Relaxed structures: Mg2Zn3S5

Films of Mg2Zn3S5 with (100) faces were cut to different thicknesses. Each has the bulk's composition, and bare surfaces. Indices refer to the conventional cell of the ordered crystal (Imm2). On the cubic axes of the simpler crystal in which Mg and Zn aren't told apart, (100) is of the type {110}. The in-plane lattice was held at the bulk's, and all atoms relaxed.

Mg2Zn3S5 (Imm2), relaxed in r2SCAN+D4:
{"group": "Imm2", "cell": {"a": 3.867, "b": 19.438, "c": 5.467}, "sites": [["Mg", "4d", 0, 0.1975, 0.0014], ["S", "2b", 0, 0.5, 0.7408], ["S", "4d", 0, 0.0958, 0.7406], ["S", "4d", 0, 0.3037, 0.7656], ["Zn", "2a", 0, 0, 0.9968], ["Zn", "4d", 0, 0.4042, 0.9986]]}

The (100) surface of Mg2Zn3S5 (Imm2), 3.9 Å film, relaxed in HSE06:
20
Lattice="5.512 0 0 0 19.5691 0 0 0 14.9302" pbc="T T F"
S 3.963 7.877 6.217
S 3.963 11.692 6.217
S 3.799 3.806 6.446
S 3.799 15.764 6.446
S 3.986 0 6.563
Zn 2.991 9.785 6.951
Mg 3.011 5.925 7.173
Mg 3.011 13.644 7.173
Zn 2.963 1.879 7.304
Zn 2.963 17.69 7.304
Zn 0.207 7.905 7.626
Zn 0.207 11.664 7.626
Mg 0.255 3.859 7.758
Mg 0.255 15.71 7.758
Zn 0.234 0 7.979
S 1.23 9.785 8.368
S 1.043 5.979 8.485
S 1.043 13.59 8.485
S 1.207 1.908 8.713
S 1.207 17.662 8.713

The (100) surface of Mg2Zn3S5 (Imm2), 3.9 Å film, relaxed in PBEsol:
20
Lattice="5.4593 0 0 0 19.4439 0 0 0 14.9302" pbc="T T F"
S 3.924 7.836 6.205
S 3.924 11.608 6.205
S 3.706 3.772 6.445
S 3.706 15.672 6.445
S 3.957 0 6.564
Zn 2.971 9.722 6.959
Zn 2.943 1.849 7.339
Mg 3.023 5.907 7.273
Mg 3.023 13.536 7.273
Zn 2.943 17.595 7.339
Zn 0.213 7.873 7.592
Zn 0.213 11.571 7.592
Mg 0.294 3.815 7.657
Mg 0.294 15.629 7.657
Zn 0.241 0 7.971
S 1.228 9.722 8.366
S 0.976 5.95 8.485
S 0.976 13.494 8.485
S 1.195 1.886 8.726
S 1.195 17.558 8.726

The (100) surface of Mg2Zn3S5 (Imm2), 3.9 Å film, relaxed in r2SCAN:
20
Lattice="5.4871 0 0 0 19.5052 0 0 0 14.9302" pbc="T T F"
S 3.946 7.859 6.209
S 3.946 11.646 6.209
S 3.756 3.784 6.455
S 3.756 15.721 6.455
S 3.972 0 6.572
Zn 2.982 9.753 6.951
Mg 3.015 5.917 7.21
Mg 3.015 13.589 7.21
Zn 2.953 1.862 7.325
Zn 2.953 17.644 7.325
Zn 0.209 7.891 7.605
Zn 0.209 11.614 7.605
Mg 0.272 3.836 7.721
Mg 0.272 15.669 7.721
Zn 0.238 0 7.979
S 1.229 9.753 8.358
S 1.013 5.969 8.475
S 1.013 13.536 8.475
S 1.202 1.893 8.721
S 1.202 17.612 8.721

The (100) surface of Mg2Zn3S5 (Imm2), 3.9 Å film, relaxed in r2SCAN+D4:
20
Lattice="5.4669 0 0 0 19.4384 0 0 0 14.9302" pbc="T T F"
S 3.933 7.829 6.194
S 3.933 11.609 6.194
S 3.739 3.771 6.448
S 3.739 15.668 6.448
S 3.962 0 6.572
Zn 2.97 9.719 6.94
Mg 3.006 5.899 7.215
Mg 3.006 13.54 7.215
Zn 2.941 1.855 7.332
Zn 2.941 17.583 7.332
Zn 0.207 7.864 7.598
Zn 0.207 11.574 7.598
Mg 0.273 3.821 7.715
Mg 0.273 15.618 7.715
Zn 0.237 0 7.99
S 1.228 9.719 8.358
S 1.005 5.949 8.482
S 1.005 13.49 8.482
S 1.199 1.89 8.736
S 1.199 17.548 8.736

The (100) surface of Mg2Zn3S5 (Imm2), 5.8 Å film, relaxed in HSE06:
30
Lattice="5.512 0 0 0 19.5691 0 0 0 16.8604" pbc="T T F"
S 4.141 0 6.419
S 4.035 3.846 6.358
S 4.121 7.882 6.406
S 4.121 11.687 6.406
S 4.035 15.723 6.358
Mg 2.879 5.884 6.719
Mg 2.879 13.685 6.719
Zn 2.998 1.904 6.853
Zn 2.991 9.785 6.869
Zn 2.998 17.665 6.853
Zn 5.387 0 8.43
S 1.295 1.899 8.43
Mg 5.345 3.879 8.43
S 1.18 5.924 8.43
Zn 5.33 7.87 8.43
S 1.264 9.785 8.43
Zn 5.33 11.699 8.43
S 1.18 13.645 8.43
Mg 5.345 15.69 8.43
S 1.295 17.67 8.43
Zn 2.998 1.904 10.008
Zn 2.991 9.785 9.991
Zn 2.998 17.665 10.008
Mg 2.879 5.884 10.142
Mg 2.879 13.685 10.142
S 4.141 0 10.441
S 4.035 3.846 10.502
S 4.121 7.882 10.454
S 4.121 11.687 10.454
S 4.035 15.723 10.502

The (100) surface of Mg2Zn3S5 (Imm2), 5.8 Å film, relaxed in PBEsol:
30
Lattice="5.4593 0 0 0 19.4439 0 0 0 16.8604" pbc="T T F"
S 3.994 3.802 6.346
S 3.994 15.642 6.346
S 4.121 0 6.426
S 4.098 7.851 6.409
S 4.098 11.593 6.409
Mg 2.85 5.85 6.733
Mg 2.85 13.594 6.733
Zn 2.988 1.881 6.898
Zn 2.969 9.722 6.918
Zn 2.988 17.563 6.898
Zn 5.325 0 8.43
S 1.28 1.87 8.43
Mg 5.278 3.845 8.43
S 1.138 5.905 8.43
Zn 5.255 7.832 8.43
S 1.235 9.722 8.43
Zn 5.255 11.612 8.43
S 1.138 13.539 8.43
Mg 5.278 15.599 8.43
S 1.28 17.574 8.43
Zn 2.969 9.722 9.942
Zn 2.988 1.881 9.962
Zn 2.988 17.563 9.962
Mg 2.85 5.85 10.127
Mg 2.85 13.594 10.127
S 4.121 0 10.435
S 3.994 3.802 10.514
S 4.098 7.851 10.451
S 4.098 11.593 10.451
S 3.994 15.642 10.514

The (100) surface of Mg2Zn3S5 (Imm2), 5.8 Å film, relaxed in r2SCAN:
30
Lattice="5.4871 0 0 0 19.5052 0 0 0 16.8604" pbc="T T F"
S 4.129 0 6.426
S 4.011 3.823 6.358
S 4.108 7.865 6.411
S 4.108 11.64 6.411
S 4.011 15.682 6.358
Mg 2.858 5.867 6.713
Mg 2.858 13.638 6.713
Zn 2.996 1.891 6.878
Zn 2.986 9.753 6.897
Zn 2.996 17.614 6.878
Zn 5.361 0 8.43
S 1.289 1.884 8.43
Mg 5.318 3.864 8.43
S 1.165 5.914 8.43
Zn 5.298 7.85 8.43
S 1.254 9.753 8.43
Zn 5.298 11.655 8.43
S 1.165 13.591 8.43
Mg 5.318 15.641 8.43
S 1.289 17.621 8.43
Zn 2.996 1.891 9.982
Zn 2.986 9.753 9.964
Zn 2.996 17.614 9.982
Mg 2.858 5.867 10.147
Mg 2.858 13.638 10.147
S 4.129 0 10.435
S 4.108 7.865 10.449
S 4.108 11.64 10.449
S 4.011 3.823 10.502
S 4.011 15.682 10.502

The (100) surface of Mg2Zn3S5 (Imm2), 5.8 Å film, relaxed in r2SCAN+D4:
30
Lattice="5.4669 0 0 0 19.4384 0 0 0 16.8604" pbc="T T F"
S 4.119 0 6.423
S 4.001 3.812 6.354
S 4.099 7.838 6.408
S 4.099 11.6 6.408
S 4.001 15.627 6.354
Mg 2.843 5.848 6.709
Mg 2.843 13.591 6.709
Zn 2.983 1.885 6.877
Zn 2.973 9.719 6.896
Zn 2.983 17.553 6.877
Zn 5.338 0 8.43
S 1.284 1.879 8.43
Mg 5.295 3.853 8.43
S 1.162 5.894 8.43
Zn 5.275 7.822 8.43
S 1.249 9.719 8.43
Zn 5.275 11.616 8.43
S 1.162 13.544 8.43
Mg 5.295 15.586 8.43
S 1.284 17.559 8.43
Zn 2.983 1.885 9.983
Zn 2.973 9.719 9.965
Zn 2.983 17.553 9.983
Mg 2.843 5.848 10.152
Mg 2.843 13.591 10.152
S 4.119 0 10.437
S 4.001 3.812 10.506
S 4.099 7.838 10.453
S 4.099 11.6 10.453
S 4.001 15.627 10.506

The (100) surface of Mg2Zn3S5 (Imm2), 7.7 Å film, relaxed in HSE06:
40
Lattice="5.512 0 0 0 19.5691 0 0 0 18.7905" pbc="T T F"
S 4.019 3.82 6.315
S 4.144 7.886 6.342
S 4.144 11.683 6.342
S 4.019 15.749 6.315
S 4.126 0 6.442
Mg 2.951 5.883 6.791
Mg 2.951 13.686 6.791
Zn 3.051 9.785 6.912
Zn 3.012 1.902 6.965
Zn 3.012 17.667 6.965
Mg 5.397 3.872 8.293
Zn 5.423 7.878 8.272
Zn 5.423 11.691 8.272
Mg 5.397 15.697 8.293
Zn 5.431 0 8.361
S 1.223 5.919 8.449
S 1.317 9.785 8.427
S 1.223 13.65 8.449
S 1.318 1.897 8.517
S 1.318 17.672 8.517
S 3.979 3.865 10.341
S 4.074 7.887 10.273
S 4.074 11.682 10.273
S 3.979 15.704 10.341
S 4.073 0 10.363
Zn 2.675 9.785 10.429
Zn 2.667 1.907 10.518
Mg 2.641 5.912 10.498
Mg 2.641 13.657 10.498
Zn 2.667 17.662 10.518
Zn 0.256 7.882 11.825
Zn 0.256 11.687 11.825
Zn 0.295 0 11.878
Mg 0.195 3.901 11.999
Mg 0.195 15.668 11.999
S 1.37 9.785 12.348
S 1.388 1.898 12.449
S 1.388 17.671 12.449
S 1.263 5.964 12.475
S 1.263 13.605 12.475

The (100) surface of Mg2Zn3S5 (Imm2), 7.7 Å film, relaxed in PBEsol:
40
Lattice="5.4593 0 0 0 19.4439 0 0 0 18.7905" pbc="T T F"
S 3.966 3.774 6.304
S 3.966 15.67 6.304
S 4.127 7.855 6.354
S 4.127 11.589 6.354
S 4.101 0 6.462
Mg 2.933 5.852 6.832
Mg 2.933 13.592 6.832
Zn 2.997 1.88 7.015
Zn 3.04 9.722 6.967
Zn 2.997 17.564 7.015
Mg 5.337 3.835 8.285
Zn 5.363 7.842 8.285
Zn 5.363 11.602 8.285
Mg 5.337 15.609 8.285
Zn 5.367 0 8.379
S 1.303 9.722 8.439
S 1.307 1.865 8.534
S 1.185 5.897 8.469
S 1.185 13.547 8.469
S 1.307 17.579 8.534
S 3.914 3.825 10.322
S 4.037 7.857 10.257
S 4.037 11.587 10.257
S 3.914 15.619 10.322
S 4.033 0 10.352
Zn 2.637 9.722 10.411
Zn 2.633 1.88 10.505
Mg 2.607 5.887 10.506
Mg 2.607 13.557 10.506
Zn 2.633 17.564 10.505
Zn 0.31 0 11.823
Zn 0.268 7.842 11.776
Zn 0.268 11.601 11.776
Mg 0.203 3.87 11.958
Mg 0.203 15.574 11.958
S 1.371 9.722 12.329
S 1.397 1.867 12.436
S 1.397 17.577 12.436
S 1.236 5.948 12.486
S 1.236 13.496 12.486

The (100) surface of Mg2Zn3S5 (Imm2), 7.7 Å film, relaxed in r2SCAN:
40
Lattice="5.4871 0 0 0 19.5052 0 0 0 18.7905" pbc="T T F"
S 3.991 3.795 6.317
S 3.991 15.71 6.317
S 4.134 7.87 6.351
S 4.134 11.635 6.351
S 4.114 0 6.456
Mg 2.933 5.867 6.788
Mg 2.933 13.638 6.788
Zn 3.049 9.753 6.942
Zn 3.007 1.888 6.991
Zn 3.007 17.617 6.991
Mg 5.37 3.856 8.294
Zn 5.395 7.859 8.28
Zn 5.395 11.646 8.28
Mg 5.37 15.649 8.294
Zn 5.403 0 8.372
S 1.312 9.753 8.43
S 1.314 1.881 8.522
S 1.209 5.909 8.451
S 1.209 13.596 8.451
S 1.314 17.624 8.522
S 3.953 3.844 10.34
S 4.058 7.871 10.268
S 4.058 11.634 10.268
S 3.953 15.661 10.34
S 4.056 0 10.36
Zn 2.659 9.753 10.419
Zn 2.652 1.894 10.51
Mg 2.627 5.896 10.497
Mg 2.627 13.609 10.497
Zn 2.652 17.612 10.51
Zn 0.306 0 11.849
Zn 0.264 7.864 11.8
Zn 0.264 11.641 11.8
Mg 0.19 3.886 12.003
Mg 0.19 15.62 12.003
S 1.371 9.753 12.335
S 1.391 1.882 12.439
S 1.391 17.623 12.439
S 1.248 5.957 12.473
S 1.248 13.548 12.473

The (100) surface of Mg2Zn3S5 (Imm2), 7.7 Å film, relaxed in r2SCAN+D4:
40
Lattice="5.4669 0 0 0 19.4384 0 0 0 18.7905" pbc="T T F"
S 3.98 3.783 6.316
S 4.125 7.843 6.348
S 4.125 11.595 6.348
S 3.98 15.656 6.316
S 4.103 0 6.457
Mg 2.918 5.848 6.785
Mg 2.918 13.59 6.785
Zn 3.038 9.719 6.943
Zn 2.994 1.882 6.995
Zn 2.994 17.556 6.995
Mg 5.349 3.844 8.295
Zn 5.373 7.831 8.281
Zn 5.373 11.607 8.281
Mg 5.349 15.594 8.295
Zn 5.379 0 8.376
S 1.307 9.719 8.432
S 1.308 1.875 8.528
S 1.207 5.889 8.455
S 1.207 13.55 8.455
S 1.308 17.563 8.528
S 3.94 3.831 10.336
S 4.042 7.844 10.263
S 4.042 11.595 10.263
S 3.94 15.608 10.336
S 4.04 0 10.359
Zn 2.646 9.719 10.415
Zn 2.64 1.888 10.509
Mg 2.616 5.875 10.496
Mg 2.616 13.564 10.496
Zn 2.64 17.55 10.509
Zn 0.304 0 11.848
Zn 0.261 7.837 11.795
Zn 0.261 11.602 11.795
Mg 0.184 3.871 12.005
Mg 0.184 15.567 12.005
S 1.37 9.719 12.334
S 1.391 1.876 12.442
S 1.391 17.562 12.442
S 1.247 5.936 12.475
S 1.247 13.502 12.475
